Relaxed structures: Ru3Pt5

One point defect at a time was put into Ru3Pt5: Ru vacancy (next to 5 Pt and 7 Ru); Ru vacancy (next to 4 Pt and 8 Ru); Ru-on-Pt antisite (next to 7 Pt and 5 Ru). The perfect cell has 24 atoms. Its lattice was held, and the atoms relaxed.

Ru3Pt5 (C2/m), relaxed in PBEsol (VASP):
{"group": "C2/m", "cell": {"a": 9.003, "b": 2.717, "c": 9.533, "beta": 99.52}, "sites": [["Pt", "2a", 0, 0, 0], ["Pt", "4i", 0.0039, 0.5, 0.2612], ["Pt", "4i", 0.2482, 0, 0.8686], ["Ru", "2c", 0, 0, 0.5], ["Ru", "4i", 0.2473, 0.5, 0.6135]]}

A neutral Ru vacancy (next to 5 Pt and 7 Ru) in Ru3Pt5 (C2/m), 24-atom cell, relaxed in PBEsol (VASP):
23
Lattice="4.5016 4.0748 0.0144 -4.5016 4.0748 -0.0144 -1.6073 0 9.3961" pbc="T T T"
Pt -2.446 2.711 1.243
Pt 2.058 4.075 1.244
Pt -2.446 5.438 1.243
Pt -0.383 1.361 2.446
Pt -0.383 6.788 2.446
Pt -0.37 4.075 2.483
Ru -2.874 4.075 3.629
Ru 1.661 2.722 3.694
Ru 1.661 5.428 3.694
Ru -0.81 2.682 4.706
Ru 3.686 4.075 4.689
Ru -0.81 5.467 4.706
Ru -3.26 2.758 5.784
Ru -3.26 5.392 5.784
Pt -1.253 1.343 6.914
Pt -1.171 4.075 6.928
Pt -1.253 6.806 6.914
Pt 0.847 2.73 8.124
Pt 0.847 5.42 8.124
Pt -3.664 4.075 8.171
Pt -1.6 2.717 9.381
Pt 2.888 4.075 9.379
Pt -1.6 5.433 9.381

A neutral Ru vacancy (next to 4 Pt and 8 Ru) in Ru3Pt5 (C2/m), 24-atom cell, relaxed in PBEsol (VASP):
{"group": "C2/m", "cell": {"a": 9.003, "b": 8.15, "c": 9.533, "beta": 99.52}, "sites": [["Pt", "2a", 0, 0, 0], ["Pt", "4g", 0, 0.3334, 0], ["Pt", "4i", 0.0022, 0.5, 0.2596], ["Pt", "4i", 0.2458, 0, 0.8655], ["Pt", "8j", 0.0047, 0.1632, 0.271], ["Pt", "8j", 0.2497, 0.3331, 0.868], ["Ru", "4h", 0, 0.3392, 0.5], ["Ru", "4i", 0.2481, 0.5, 0.6122], ["Ru", "8j", 0.2482, 0.1674, 0.6136]]}

A neutral Ru-on-Pt antisite (next to 7 Pt and 5 Ru) in Ru3Pt5 (C2/m), 24-atom cell, relaxed in PBEsol (VASP):
24
Lattice="4.5016 4.0748 0.0144 -4.5016 4.0748 -0.0144 -1.6073 0 9.3961" pbc="T T T"
Pt -2.447 2.716 1.22
Pt -2.447 5.434 1.22
Pt 2.058 4.075 1.252
Pt -0.378 1.358 2.454
Pt -0.381 4.075 2.45
Pt -0.378 6.792 2.454
Ru 1.658 2.728 3.646
Ru -2.846 4.075 3.624
Ru 1.658 5.422 3.646
Ru -0.829 2.746 4.729
Ru -5.286 4.075 4.682
Ru -0.829 5.404 4.729
Ru -3.222 2.745 5.775
Ru 1.211 4.075 5.798
Ru -3.222 5.404 5.775
Pt -1.221 1.379 6.946
Ru -1.228 4.075 6.908
Pt -1.221 6.77 6.946
Pt -3.646 4.075 8.135
Pt 0.817 2.73 8.157
Pt 0.817 5.42 8.157
Pt -1.611 2.724 9.376
Pt 2.888 4.075 9.392
Pt -1.611 5.425 9.376
